Relaxed structures from a DFT study of As on Ca's site in CaF2 (Fm-3m)

They can include metastable forms and reference structures, such as a clean host or a free molecule. Learned potentials proposed many of the starting structures, and made any amorphous part.

A periodic cell (AsCa19F40, net moment 1 μB), relaxed in HSE06:
60
Lattice="-2.7192 5.4383 8.1575 8.1575 5.4383 2.7192 -8.1575 5.4383 -2.7192" pbc="T T T"
F -4.142 4.064 -1.358
F -6.619 7 -1.173
Ca -2.718 2.7 0.006
Ca -5.43 5.485 0.021
Ca -2.731 8.134 -0.007
F -4.068 4.072 1.318
F -1.352 6.702 1.327
F 1.208 9.69 1.304
F -1.37 3.978 1.377
F 4.017 4.096 1.361
F 1.326 4.184 1.376
F -6.805 6.798 1.442
F -4.084 6.797 1.388
F 1.385 6.902 1.356
F -4.147 9.521 1.356
F -1.541 9.319 1.532
Ca -2.716 5.418 2.708
Ca 2.721 5.448 2.716
Ca -5.449 8.157 2.737
Ca -0.036 8.153 2.724
Ca -2.731 10.827 2.73
Ca 0.037 2.737 2.755
F 6.944 6.631 4.028
F -1.372 6.789 4.006
F 1.365 9.517 4.032
F -1.369 12.233 4.032
F -1.354 4.078 4.128
F 1.352 4.096 4.095
F -4.088 6.794 4.119
F 1.373 6.808 4.066
F 4.141 6.795 4.075
F -6.873 9.516 4.078
F -4.097 9.503 4.086
F -1.35 9.524 4.146
F -9.686 9.701 4.132
F -4.075 12.215 4.058
Ca 0.012 5.489 5.42
Ca -2.687 8.159 5.428
Ca 2.726 8.154 5.415
Ca -5.444 10.86 5.438
Ca -0.006 10.895 5.446
Ca -2.764 13.57 5.396
F -1.178 6.995 6.62
F 4.083 9.513 6.712
F -3.92 6.613 6.842
F 1.427 6.79 6.798
F -4.105 9.406 6.799
F 1.362 9.515 6.765
F -1.37 9.613 6.825
F -4.047 12.125 6.776
F -6.738 12.213 6.792
F 1.348 12.239 6.837
F -1.351 12.345 6.779
Ca 2.71 10.824 8.132
Ca 0.009 8.178 8.161
Ca -2.72 10.875 8.156
Ca 0.004 13.606 8.155
As -2.716 16.309 8.151
F 3.899 9.31 9.327
F 1.425 12.244 9.513

A periodic cell (AsCa19F40, charge -1), relaxed in HSE06:
60
Lattice="-2.7192 5.4383 8.1575 8.1575 5.4383 2.7192 -8.1575 5.4383 -2.7192" pbc="T T T"
F -6.629 6.94 -1.216
Ca -5.47 5.438 -0.025
Ca -2.734 2.748 0.065
Ca -2.734 8.127 0.065
F -1.367 4.127 1.346
F -1.367 6.749 1.346
F -4.159 9.517 1.349
F -4.096 4.088 1.376
F 1.348 4.116 1.351
F 4.074 4.093 1.377
F -6.815 6.789 1.423
F -4.097 6.788 1.375
F 1.348 6.76 1.351
F 4.073 6.783 1.377
F -1.523 9.369 1.488
F 1.529 9.375 1.503
Ca 0 2.663 2.662
Ca 2.695 5.438 2.71
Ca -5.463 8.164 2.708
Ca -0.001 8.213 2.662
Ca -2.689 10.876 2.66
Ca -2.717 5.438 2.752
F -1.345 4.045 4.038
F -1.345 6.831 4.037
F 1.335 4.074 4.061
F -4.109 6.826 4.053
F 1.335 6.803 4.061
F 3.998 6.797 4.069
F -9.386 9.4 4.062
F -6.776 9.527 4.067
F -4.069 9.522 4.053
F -1.35 9.541 4.12
F 1.343 9.525 4.142
F -4.068 12.23 4.052
F -1.35 12.211 4.119
F 6.635 6.945 4.207
Ca 0.022 5.438 5.36
Ca -2.708 8.199 5.374
Ca 2.694 8.15 5.427
Ca -5.412 10.876 5.43
Ca -2.708 13.553 5.373
Ca -0.007 10.876 5.465
F 1.383 6.787 6.786
F -4.195 6.926 6.788
F -1.226 6.915 6.781
F -6.718 9.525 6.795
F -4.041 9.529 6.774
F -1.35 9.521 6.811
F 1.36 9.515 6.828
F 4.048 9.488 6.772
F -6.718 12.227 6.795
F -4.041 12.224 6.774
F -1.35 12.232 6.811
F 1.36 12.237 6.828
As -2.712 5.438 7.046
Ca 2.702 10.877 8.115
Ca 0.025 8.166 8.229
Ca -2.719 10.876 8.15
Ca 0.025 13.586 8.229
F 3.965 9.389 9.508

A periodic cell (AsCa19F40, charge -2, net moment 1 μB), relaxed in HSE06:
60
Lattice="-2.7192 5.4383 8.1575 8.1575 5.4383 2.7192 -8.1575 5.4383 -2.7192" pbc="T T T"
F -4.029 6.747 -1.323
F -6.655 6.953 -1.219
Ca -5.485 5.446 -0.017
Ca -2.747 8.159 -0.01
Ca -2.738 2.711 0.061
Ca -0.001 5.436 0.071
F -4.124 4.073 1.307
F -1.389 6.783 1.3
F -1.404 4.104 1.381
F 1.273 4.112 1.443
F 3.889 4.137 1.443
F -6.814 6.801 1.448
F -4.111 6.808 1.372
F 1.333 6.788 1.399
F 4.047 6.79 1.411
F -4.158 9.527 1.395
F -1.532 9.376 1.478
F 1.474 9.419 1.468
Ca -0.017 2.684 2.733
Ca -2.74 5.45 2.683
Ca -0.024 8.221 2.703
Ca -2.689 10.874 2.695
Ca 2.658 5.445 2.766
Ca -5.44 8.155 2.761
F -1.406 6.772 3.901
F -9.338 9.448 4.039
F -1.367 4.079 4.091
F 1.324 4.092 4.14
F -4.091 6.804 4.104
F 1.349 6.822 4.077
F 4.013 6.797 4.106
F -6.737 9.478 4.12
F -4.025 9.497 4.105
F 1.344 9.544 4.137
F -1.354 9.565 4.127
F -3.998 12.224 4.06
F 6.682 6.905 4.198
F -1.343 12.231 4.151
Ca 0.01 5.527 5.436
Ca -2.766 13.59 5.439
Ca -2.613 8.143 5.451
Ca 2.682 8.151 5.487
Ca -5.35 10.839 5.487
Ca -0.019 10.871 5.504
F -0.531 7.6 6.07
F 4.105 9.56 6.626
F -4.225 6.858 6.765
F -4.038 9.422 6.837
F -6.735 9.51 6.807
F 1.365 9.531 6.837
F -3.963 12.053 6.823
F -1.327 12.304 6.847
F 1.553 6.682 6.879
F -1.393 9.681 6.927
F 1.372 12.211 6.858
As -2.694 5.442 7.183
Ca 0.027 8.145 8.176
Ca 2.709 10.802 8.166
Ca 0.027 13.592 8.228
F 3.345 8.779 8.841

A periodic cell (AsCa19F40, charge -3), relaxed in HSE06:
60
Lattice="-2.7192 5.4383 8.1575 8.1575 5.4383 2.7192 -8.1575 5.4383 -2.7192" pbc="T T T"
F -4.01 6.725 -1.312
F -6.608 6.995 -1.167
Ca -5.468 5.449 -0.006
Ca -2.723 8.181 -0.04
Ca -2.74 2.712 0.061
Ca 0.005 5.44 0.073
F -4.131 4.081 1.287
F -4.106 6.833 1.345
F -1.398 6.79 1.277
F -1.408 4.114 1.354
F 1.315 6.789 1.416
F 4.02 6.779 1.442
F -4.167 9.546 1.412
F 1.264 4.125 1.473
F 3.887 4.123 1.477
F -6.818 6.79 1.469
F -1.561 9.361 1.525
F 1.531 9.382 1.527
Ca -0.017 2.682 2.744
Ca -2.74 5.458 2.668
Ca -0.017 8.234 2.712
Ca -2.698 10.876 2.733
Ca 2.646 5.447 2.781
Ca -5.448 8.167 2.763
F -1.392 6.802 3.845
F -1.363 4.076 4.013
F -4.096 6.811 4.032
F -9.273 9.347 3.992
F 1.335 6.811 4.087
F 3.993 6.802 4.123
F -6.701 9.473 4.147
F -4.012 9.484 4.117
F -4.007 12.22 4.067
F 1.306 4.088 4.166
F 1.342 9.549 4.163
F -1.354 9.58 4.153
F -1.343 12.248 4.197
F 6.634 6.942 4.266
Ca -0.093 5.533 5.438
Ca -2.786 13.684 5.444
Ca -2.607 8.065 5.467
Ca 2.647 8.131 5.501
Ca -5.324 10.846 5.493
Ca -0.026 10.867 5.54
F -0.454 7.67 5.992
F 4.088 9.537 6.557
F -4.287 6.949 6.722
F -6.709 9.509 6.803
F -4.017 9.467 6.837
F -3.936 12.099 6.836
F 1.526 6.664 6.9
F 1.367 9.55 6.854
F 1.396 12.21 6.877
F -1.309 12.251 6.886
As -2.716 5.413 7.006
F -1.38 9.636 6.979
Ca 0.046 8.13 8.168
Ca 2.811 10.79 8.169
Ca 0.045 13.581 8.233
F 3.207 8.658 8.698

A periodic cell (AsCa19F40, charge -4, net moment 1 μB), relaxed in HSE06:
60
Lattice="-2.7192 5.4383 8.1575 8.1575 5.4383 2.7192 -8.1575 5.4383 -2.7192" pbc="T T T"
F -3.982 6.744 -1.328
F -6.632 6.925 -1.224
Ca -2.61 2.54 -0.108
Ca -2.61 8.337 -0.108
Ca -5.414 5.438 -0.016
Ca 0.087 5.439 0.083
F -4.052 4.032 1.265
F -1.329 4.09 1.309
F -4.051 6.841 1.266
F -1.33 6.79 1.309
F -6.762 6.779 1.425
F -4.132 9.537 1.417
F 1.306 4.105 1.51
F 3.877 4.138 1.472
F 3.876 6.74 1.474
F 1.305 6.768 1.51
F 1.528 9.386 1.496
F -1.536 9.297 1.705
Ca -2.652 5.437 2.574
Ca 0.029 2.684 2.77
Ca 2.665 5.438 2.835
Ca -5.369 8.156 2.802
Ca 0.029 8.191 2.77
Ca -2.661 10.876 2.758
F -3.973 6.73 3.84
F -9.123 9.227 3.867
F -1.326 4.109 3.994
F -1.327 6.764 3.991
F 4.023 6.773 4.139
F -3.95 9.53 4.09
F 1.395 9.535 4.144
F -6.617 9.571 4.128
F -3.948 12.222 4.093
F 1.356 4.057 4.184
F 1.355 6.819 4.184
F -1.315 9.492 4.276
F -1.312 12.258 4.276
F 6.614 7.024 4.429
Ca -0.006 5.438 5.49
Ca -2.787 7.958 5.512
Ca 2.789 8.156 5.521
Ca -5.277 10.876 5.516
Ca -0.035 10.875 5.523
Ca -2.785 13.793 5.514
F -5.084 7.732 5.764
F -0.96 7.095 6.577
F 4.185 9.582 6.56
F 1.542 6.74 6.847
F 1.351 9.531 6.756
F -6.7 9.572 6.829
F 1.35 12.219 6.757
F -3.88 9.557 6.879
F -3.882 12.196 6.881
F -1.257 9.575 6.99
F -1.259 12.183 6.986
Ca 2.667 10.874 8.09
Ca 0.115 8.125 8.217
Ca 0.117 13.627 8.217
F 3.075 8.582 8.484
As 4.614 10.882 9.986

A periodic cell (AsCa19F40, charge -5), relaxed in HSE06:
60
Lattice="-2.7192 5.4383 8.1575 8.1575 5.4383 2.7192 -8.1575 5.4383 -2.7192" pbc="T T T"
F -3.959 4.121 -1.293
F -3.959 6.736 -1.305
F -6.573 6.999 -1.115
Ca -2.605 2.559 -0.101
Ca -2.634 8.297 -0.086
Ca -5.426 5.434 0
Ca 0.028 5.439 0.13
F -4.118 4.016 1.264
F -1.434 4.078 1.254
F -1.424 6.797 1.259
F -4.112 6.856 1.256
F -4.152 9.543 1.44
F 3.834 4.09 1.52
F 3.869 6.739 1.51
F -6.806 6.762 1.485
F 1.209 4.125 1.58
F 1.235 6.763 1.566
F 1.579 9.323 1.589
F -1.552 9.333 1.659
Ca -2.736 5.433 2.561
Ca -0.006 2.659 2.818
Ca -5.465 8.186 2.825
Ca -0.006 8.217 2.808
Ca -2.685 10.879 2.783
Ca 2.616 5.433 2.851
F -8.751 8.774 3.391
F -4.046 6.755 3.803
F -1.398 6.765 3.844
F -1.395 4.113 3.854
F -3.978 9.524 4.09
F -3.981 12.235 4.096
F 1.324 4.075 4.215
F 1.327 6.795 4.201
F 4.008 6.768 4.154
F 1.35 9.547 4.199
F -6.607 9.591 4.227
F -1.35 9.553 4.258
F -1.351 12.21 4.273
F 6.608 6.982 4.39
Ca -0.224 5.446 5.516
Ca -2.748 7.954 5.482
Ca 2.693 8.127 5.538
Ca -5.266 10.87 5.541
Ca -2.753 13.812 5.498
Ca -0.047 10.871 5.614
F -5.033 7.694 5.846
F -0.565 7.574 6.067
F 4.113 9.553 6.532
F 1.38 9.547 6.843
F 1.372 12.201 6.836
F 1.55 6.717 6.943
F -3.867 9.569 6.856
F -3.875 12.184 6.86
As -2.923 5.468 7.067
F -1.28 9.616 7.11
F -1.281 12.134 7.101
Ca 2.859 10.884 8.149
Ca 0.075 8.098 8.175
Ca 0.089 13.636 8.188
F 3.14 8.653 8.602

A periodic cell (AsCa19F40, charge +3), relaxed in DD-RSH-CAM:
60
Lattice="-2.7192 5.4383 8.1575 8.1575 5.4383 2.7192 -8.1575 5.4383 -2.7192" pbc="T T T"
F -7.272 6.055 -1.869
F -4.274 4.06 -1.261
F -4.361 6.804 -1.314
Ca 0.001 5.504 0.001
Ca -2.897 7.972 -0.029
As 0 10.358 0
Ca -2.763 2.833 0.155
Ca -5.343 5.443 0.185
F 0.896 9.15 0.847
F -6.798 6.855 1.154
F -1.149 10.142 1.212
F 1.419 3.889 1.347
F -1.323 7.069 1.298
F -3.932 9.483 1.322
F 1.509 6.697 1.402
F -4.071 4.112 1.522
F -1.344 4.352 1.451
F -4.077 6.773 1.492
Ca 2.806 5.366 2.729
Ca -5.437 8.231 2.72
Ca -2.784 11.007 2.722
Ca -0.089 2.887 2.811
Ca 0.041 7.994 2.807
Ca -2.732 5.467 2.88
F -1.349 9.521 3.875
F 1.365 9.505 3.879
F -1.343 6.785 4.029
F 4.014 6.804 4.034
F 1.417 4.145 4.106
F 1.391 6.8 4.104
F -6.943 9.483 4.118
F -4.134 9.583 4.053
F -4.108 12.238 4.054
F -1.374 12.223 4.131
F -9.727 10.143 4.226
F -1.367 4.083 4.283
F -4.077 6.856 4.285
F 6.626 7.158 4.3
Ca -2.627 8.325 5.348
Ca 0.016 10.905 5.278
Ca 0.067 5.57 5.437
Ca 2.72 8.12 5.439
Ca -5.523 10.805 5.431
Ca -2.758 13.433 5.352
F -1.185 7.159 6.579
F 1.354 9.55 6.636
F -1.373 9.791 6.708
F 1.36 12.212 6.667
F 1.427 6.804 6.844
F -4.135 9.328 6.812
F -4.226 12.136 6.757
F -1.396 12.508 6.862
F 4.075 9.505 6.998
F -3.603 6.058 7.31
F -3.618 14.592 7.308
Ca 0.047 8.272 8.003
Ca 2.626 10.881 7.973
Ca 0.18 13.41 8.188
F 1.556 9.499 9.42
F 1.644 12.243 9.473

A periodic cell (AsCa19F40, charge +2, net moment 1 μB), relaxed in DD-RSH-CAM:
60
Lattice="-2.7192 5.4383 8.1575 8.1575 5.4383 2.7192 -8.1575 5.4383 -2.7192" pbc="T T T"
F -7.014 6.178 -1.615
F -4.251 4.063 -1.293
F -4.238 6.812 -1.325
Ca 0 5.486 0.001
Ca -2.826 8.027 -0.01
As -0.007 10.49 0.005
Ca -2.756 2.771 0.119
Ca -5.388 5.463 0.102
F 0.915 9.212 0.887
F -6.784 6.852 1.242
F -1.341 6.992 1.325
F -3.981 9.478 1.339
F -1.232 9.986 1.261
F 1.426 3.894 1.356
F -1.335 4.282 1.419
F 1.463 6.7 1.394
F -4.079 6.774 1.435
F -4.074 4.098 1.466
Ca 2.781 5.38 2.722
Ca -5.44 8.21 2.72
Ca -2.763 10.978 2.731
Ca -0.062 2.804 2.772
Ca -2.727 5.455 2.815
Ca 0.014 8.039 2.782
F 1.359 9.519 3.909
F -1.359 6.773 4.018
F -1.36 9.496 3.959
F 1.398 4.133 4.092
F 1.371 6.82 4.093
F 4.007 6.787 4.052
F -6.908 9.48 4.102
F -4.12 9.57 4.067
F -1.361 12.213 4.137
F -4.088 12.254 4.061
F -1.359 4.059 4.212
F -4.092 6.853 4.19
F -9.667 10.042 4.194
F 6.632 7.088 4.272
Ca 0.008 10.893 5.342
Ca 0.049 5.548 5.424
Ca 2.72 8.14 5.437
Ca -2.66 8.242 5.391
Ca -5.499 10.817 5.439
Ca -2.738 13.473 5.373
F -1.17 7.111 6.591
F 1.36 9.538 6.69
F -1.382 9.732 6.745
F 1.362 12.211 6.724
F 1.439 6.788 6.827
F -4.143 9.335 6.807
F -4.178 12.14 6.764
F -1.377 12.446 6.834
F -3.831 6.193 7.018
F 4.08 9.516 6.962
F -3.64 14.657 7.258
Ca 0.046 8.214 8.044
Ca 2.676 10.9 8.056
Ca 0.114 13.46 8.175
F 1.536 9.505 9.453
F 1.528 12.249 9.486

A periodic cell (AsCa19F40, net moment 1 μB), relaxed in DD-RSH-CAM:
60
Lattice="-2.7192 5.4383 8.1575 8.1575 5.4383 2.7192 -8.1575 5.4383 -2.7192" pbc="T T T"
F -4.149 4.064 -1.362
F -6.597 7.025 -1.147
Ca -2.723 2.703 0.01
Ca -0.001 5.437 -0.001
Ca -5.43 5.492 0.023
Ca -2.735 8.13 -0.008
F -4.07 4.074 1.316
F -1.353 6.691 1.325
F 1.184 9.713 1.288
F -1.372 3.97 1.379
F 4.01 4.099 1.359
F 1.322 4.195 1.379
F -4.085 6.794 1.389
F 1.389 6.912 1.355
F -4.155 9.521 1.359
F -6.804 6.8 1.45
F -1.566 9.294 1.557
Ca -2.717 5.415 2.708
Ca 2.72 5.447 2.717
Ca -5.451 8.157 2.739
Ca -0.04 8.151 2.724
Ca -2.732 10.822 2.732
Ca 0.041 2.74 2.761
F 6.964 6.608 4.014
F -1.371 6.79 4.001
F 1.364 9.518 4.027
F -1.368 12.231 4.031
F -1.355 4.08 4.132
F 1.349 4.098 4.097
F -4.087 6.793 4.123
F 1.373 6.811 4.067
F 4.145 6.794 4.073
F -6.879 9.516 4.08
F -4.098 9.502 4.086
F -9.713 9.732 4.148
F -4.073 12.212 4.056
F -1.351 9.523 4.152
Ca 0.014 5.495 5.416
Ca -2.682 8.161 5.427
Ca 2.729 8.154 5.413
As -10.872 10.869 5.43
Ca -5.443 10.861 5.437
Ca -0.005 10.899 5.446
Ca -2.77 13.566 5.388
F -1.153 7.02 6.596
F 4.083 9.51 6.703
F 1.434 6.789 6.795
F -4.108 9.395 6.801
F 1.363 9.516 6.763
F -1.369 9.625 6.826
F -4.044 12.113 6.774
F -6.73 12.211 6.794
F 1.35 12.237 6.84
F -1.349 12.356 6.778
F -3.894 6.587 6.855
Ca 2.711 10.817 8.13
Ca 0.012 8.183 8.163
Ca 0.01 13.601 8.155
F 3.876 9.283 9.301
F 1.434 12.243 9.517

A periodic cell (AsCa19F40, charge -1), relaxed in DD-RSH-CAM:
60
Lattice="-2.7192 5.4383 8.1575 8.1575 5.4383 2.7192 -8.1575 5.4383 -2.7192" pbc="T T T"
F -6.597 6.97 -1.179
Ca -5.459 5.438 -0.016
Ca -2.733 2.748 0.057
Ca -2.733 8.128 0.057
F -1.368 4.13 1.339
F 1.348 4.121 1.348
F -1.368 6.746 1.339
F 1.347 6.755 1.349
F -4.167 9.517 1.344
F -4.094 4.086 1.371
F 4.071 4.093 1.371
F -6.813 6.788 1.434
F -4.094 6.79 1.371
F 4.069 6.783 1.371
F -1.554 9.339 1.522
F 1.56 9.345 1.54
Ca 0 2.675 2.671
Ca -2.714 5.438 2.743
Ca 2.693 5.438 2.706
Ca -5.461 8.162 2.705
Ca 0 8.201 2.671
Ca -2.698 10.876 2.667
F -1.347 4.047 4.038
F -4.109 6.825 4.049
F -1.348 6.829 4.037
F 1.335 4.075 4.062
F 1.335 6.801 4.062
F 3.99 6.797 4.063
F -9.392 9.409 4.057
F -6.774 9.527 4.062
F -4.071 9.522 4.051
F -1.35 9.541 4.129
F -4.071 12.23 4.051
F -1.35 12.211 4.128
F 6.604 6.975 4.242
F 1.344 9.526 4.153
Ca 0.032 5.438 5.355
Ca -2.708 8.209 5.369
Ca 2.697 8.152 5.425
Ca -5.412 10.876 5.432
Ca -2.708 13.543 5.369
Ca -0.008 10.876 5.466
F 1.385 6.787 6.781
F -4.191 6.918 6.78
F -1.232 6.906 6.775
F -6.71 9.523 6.788
F -4.036 9.53 6.768
F -1.35 9.522 6.811
F 1.359 9.515 6.829
F 4.048 9.489 6.769
F -6.71 12.229 6.788
F -4.036 12.223 6.767
F -1.35 12.231 6.811
F 1.359 12.238 6.829
As -2.713 5.438 7.006
Ca 2.689 10.877 8.108
Ca 0.022 8.167 8.224
Ca -2.718 10.876 8.152
Ca 0.021 13.585 8.225
F 3.969 9.397 9.5

A periodic cell (AsCa19F40, charge -2, net moment 1 μB), relaxed in DD-RSH-CAM:
60
Lattice="-2.7192 5.4383 8.1575 8.1575 5.4383 2.7192 -8.1575 5.4383 -2.7192" pbc="T T T"
F -4.02 6.743 -1.327
F -6.624 6.983 -1.183
Ca -5.474 5.445 -0.011
Ca -2.75 8.149 -0.014
Ca -2.736 2.711 0.053
Ca -0.003 5.436 0.063
F -4.118 4.075 1.305
F -1.392 6.773 1.292
F -1.404 4.109 1.373
F 1.266 4.122 1.439
F 3.887 4.136 1.437
F -4.111 6.807 1.372
F 1.328 6.786 1.392
F 4.042 6.789 1.406
F -4.169 9.527 1.388
F -6.814 6.802 1.459
F -1.561 9.348 1.512
F 1.499 9.396 1.5
Ca -0.018 2.695 2.737
Ca -2.734 5.447 2.682
Ca -0.024 8.211 2.71
Ca -2.698 10.875 2.701
Ca 2.653 5.447 2.759
Ca -5.442 8.156 2.761
F -1.404 6.775 3.903
F -9.342 9.46 4.042
F -1.372 4.08 4.091
F 1.321 4.094 4.136
F -4.089 6.802 4.098
F 1.345 6.824 4.075
F 4.005 6.795 4.097
F -6.735 9.477 4.118
F -4.025 9.498 4.098
F 1.347 9.549 4.147
F -1.35 9.566 4.136
F -4.001 12.222 4.054
F 6.657 6.928 4.226
F -1.34 12.231 4.157
Ca 0.022 5.527 5.428
Ca -2.612 8.158 5.441
Ca -2.772 13.574 5.431
Ca 2.684 8.151 5.48
Ca -5.353 10.838 5.482
Ca -0.019 10.874 5.506
F -0.551 7.578 6.092
F 4.101 9.557 6.623
F -4.228 6.845 6.762
F -4.035 9.418 6.828
F -6.725 9.509 6.802
F 1.364 9.527 6.834
F -3.962 12.046 6.808
F -1.327 12.311 6.847
F 1.556 6.683 6.866
F -1.387 9.684 6.923
F 1.372 12.21 6.859
As -2.675 5.464 7.178
Ca 0.036 8.156 8.174
Ca 2.698 10.797 8.154
Ca 0.028 13.593 8.224
F 3.352 8.787 8.85

A periodic cell (AsCa19F40, charge -3), relaxed in DD-RSH-CAM:
60
Lattice="-2.7192 5.4383 8.1575 8.1575 5.4383 2.7192 -8.1575 5.4383 -2.7192" pbc="T T T"
F -3.997 6.717 -1.319
F -6.559 7.038 -1.118
Ca -2.738 2.712 0.049
Ca -5.457 5.449 0.005
Ca -2.735 8.165 -0.036
Ca 0.003 5.44 0.066
F -4.121 4.084 1.281
F -1.409 4.117 1.34
F -4.109 6.829 1.347
F -1.404 6.771 1.263
F 1.305 6.784 1.413
F 4.008 6.781 1.435
F -4.189 9.551 1.407
F 1.248 4.149 1.477
F 3.881 4.12 1.477
F -6.821 6.79 1.484
F -1.606 9.313 1.573
F 1.568 9.35 1.574
Ca -0.012 2.695 2.747
Ca -2.734 5.451 2.664
Ca -0.015 8.221 2.716
Ca -2.707 10.872 2.732
Ca 2.641 5.452 2.77
Ca -5.45 8.168 2.759
F -1.392 6.802 3.841
F -1.362 4.076 4.003
F -4.096 6.812 4.015
F -9.274 9.352 3.974
F 1.333 6.809 4.086
F 3.984 6.799 4.112
F -6.692 9.472 4.147
F -4.011 9.489 4.109
F -4.007 12.216 4.062
F 1.304 4.095 4.163
F 1.338 9.549 4.176
F -1.349 9.582 4.164
F -1.341 12.244 4.2
F 6.595 6.977 4.308
Ca -0.084 5.534 5.424
Ca -2.79 13.669 5.428
Ca -2.608 8.077 5.452
Ca 2.657 8.13 5.486
Ca -5.325 10.843 5.49
Ca -0.027 10.871 5.543
F -0.478 7.645 6.02
F 4.082 9.536 6.552
F -4.293 6.943 6.704
F -6.698 9.507 6.796
F -4.005 9.469 6.826
F 1.371 9.542 6.849
F -3.93 12.089 6.82
F 1.539 6.673 6.895
F -1.307 12.247 6.891
F 1.395 12.208 6.878
As -2.702 5.43 7.008
F -1.368 9.645 6.983
Ca 2.807 10.79 8.149
Ca 0.055 8.144 8.169
Ca 0.037 13.586 8.227
F 3.223 8.68 8.723

A periodic cell (AsCa19F40, charge -4, net moment 1 μB), relaxed in DD-RSH-CAM:
60
Lattice="-2.7192 5.4383 8.1575 8.1575 5.4383 2.7192 -8.1575 5.4383 -2.7192" pbc="T T T"
F -6.597 6.956 -1.19
Ca -2.623 2.562 -0.106
Ca -2.624 8.314 -0.106
Ca -5.406 5.437 -0.009
Ca 0.085 5.439 0.079
F -4.054 4.038 1.262
F -1.332 4.106 1.299
F -4.054 6.835 1.263
F -1.333 6.773 1.3
F -6.767 6.781 1.436
F -4.155 9.537 1.411
F 1.292 4.114 1.517
F 3.874 4.134 1.468
F 3.873 6.745 1.472
F 1.292 6.76 1.516
F 1.562 9.356 1.529
F -1.587 9.25 1.741
Ca -2.655 5.437 2.578
Ca -2.675 10.876 2.748
Ca 0.022 2.692 2.773
Ca 2.66 5.438 2.823
Ca -5.375 8.157 2.8
Ca 0.022 8.183 2.773
F -3.976 6.735 3.835
F -9.088 9.185 3.819
F -1.331 4.112 3.981
F -1.332 6.761 3.978
F 4 6.772 4.134
F -3.954 9.531 4.085
F -6.608 9.57 4.13
F -3.952 12.221 4.087
F 1.347 4.063 4.182
F 1.346 6.813 4.182
F 1.39 9.534 4.154
F -1.313 9.501 4.284
F -1.311 12.249 4.283
F 6.564 7.07 4.464
Ca -0.01 5.438 5.485
Ca -2.782 7.977 5.491
Ca 2.783 8.156 5.519
Ca -5.277 10.876 5.51
Ca -0.03 10.875 5.534
Ca -2.78 13.774 5.493
F -5.067 7.714 5.78
F -0.927 7.136 6.531
F 4.181 9.578 6.555
F 1.55 6.741 6.849
F 1.36 9.533 6.764
F -6.689 9.573 6.825
F -6.69 12.181 6.825
F 1.359 12.216 6.765
F -3.878 9.561 6.867
F -3.88 12.192 6.87
F -1.246 9.586 7.005
F -1.249 12.172 7.001
Ca 2.664 10.874 8.08
Ca 0.122 8.132 8.21
Ca 0.124 13.621 8.21
F 3.093 8.6 8.5
As 4.646 10.882 10.013

A periodic cell (AsCa19F40, charge -5), relaxed in DD-RSH-CAM:
60
Lattice="-2.7192 5.4383 8.1575 8.1575 5.4383 2.7192 -8.1575 5.4383 -2.7192" pbc="T T T"
F -3.943 4.131 -1.302
F -3.943 6.725 -1.314
F -6.518 7.043 -1.07
Ca -2.619 2.582 -0.105
Ca -2.65 8.275 -0.088
Ca -5.413 5.435 0.006
Ca 0.03 5.439 0.118
F -1.446 4.099 1.227
F -1.434 6.777 1.235
F -4.123 4.028 1.268
F -4.115 6.845 1.257
F -4.178 9.551 1.438
F 3.82 4.078 1.527
F -6.813 6.764 1.495
F 3.855 6.75 1.514
F 1.179 4.146 1.594
F 1.208 6.745 1.576
F 1.635 9.279 1.636
F -1.607 9.277 1.708
Ca -2.73 5.434 2.552
Ca 0.001 2.667 2.82
Ca 2.606 5.432 2.839
Ca -5.465 8.188 2.813
Ca 0 8.207 2.809
Ca -2.697 10.879 2.778
F -8.766 8.792 3.402
F -1.394 4.114 3.844
F -4.045 6.757 3.793
F -1.398 6.764 3.836
F -3.978 9.526 4.081
F -3.981 12.233 4.088
F 1.315 4.079 4.214
F 1.318 6.792 4.2
F 3.982 6.759 4.152
F 1.341 9.544 4.209
F -6.597 9.579 4.23
F -1.345 9.558 4.265
F -1.344 12.205 4.278
F 6.553 7.039 4.438
Ca -0.217 5.445 5.493
Ca -2.749 7.972 5.462
Ca 2.695 8.125 5.526
Ca -5.264 10.869 5.531
Ca -2.753 13.794 5.477
Ca -0.042 10.871 5.617
F -5.024 7.681 5.852
F -0.581 7.555 6.08
F 4.115 9.551 6.524
F 1.392 9.548 6.838
F -3.851 9.577 6.832
F -3.861 12.178 6.838
F 1.383 12.2 6.832
F 1.561 6.728 6.944
As -2.931 5.462 7.085
F -1.248 9.627 7.13
F -1.252 12.124 7.119
Ca 2.862 10.886 8.124
Ca 0.095 8.104 8.168
Ca 0.107 13.63 8.18
F 3.149 8.667 8.611

A periodic cell (AsCa19F40, charge +1), relaxed in HSE06:
60
Lattice="-2.7192 5.4383 8.1575 8.1575 5.4383 2.7192 -8.1575 5.4383 -2.7192" pbc="T T T"
F -4.169 4.05 -1.331
F -6.758 6.806 -1.327
Ca -2.695 2.706 0.026
Ca 0.001 5.445 0.001
Ca -5.423 5.473 0.033
Ca -2.786 8.084 -0.009
As 0.001 10.614 0.001
F -1.198 9.629 1.193
F 1.192 9.628 1.198
F 1.403 4.116 1.336
F -4.065 4.081 1.407
F -1.334 4.117 1.403
F -6.797 6.794 1.382
F -4.083 6.789 1.361
F 4.075 6.77 1.361
F -1.369 6.865 1.36
F 1.36 6.865 1.371
F -3.985 9.5 1.359
Ca 0.026 2.706 2.697
Ca 2.751 5.426 2.719
Ca -5.437 8.159 2.72
Ca -2.75 10.911 2.734
Ca -2.717 5.426 2.751
Ca -0.009 8.085 2.787
F -1.386 9.488 3.989
F 1.36 9.5 3.986
F 1.407 4.081 4.066
F -4.078 6.794 4.058
F -1.359 6.77 4.075
F 1.36 6.789 4.085
F 4.059 6.794 4.079
F 6.767 6.806 4.118
F -6.89 9.5 4.08
F -4.124 9.519 4.093
F -4.078 12.228 4.074
F -1.358 12.208 4.084
F -1.331 4.05 4.169
F -9.678 9.629 4.247
Ca 0.033 5.473 5.425
Ca 2.72 8.159 5.439
Ca -5.469 10.864 5.44
Ca 0 10.864 5.408
Ca -2.708 13.523 5.371
Ca -2.743 8.144 5.462
F -4.116 6.805 6.767
F -1.326 6.806 6.76
F 1.382 6.794 6.799
F 1.348 9.519 6.752
F -4.12 9.555 6.823
F -1.383 9.555 6.756
F -6.792 12.208 6.798
F 1.366 12.228 6.799
F -4.078 12.303 6.788
F -1.348 12.304 6.799
F 4.081 9.5 6.892
Ca -0.022 8.145 8.133
Ca 2.706 10.911 8.126
Ca 0.068 13.523 8.168
F 1.452 9.488 9.49
F 4.249 9.628 9.681
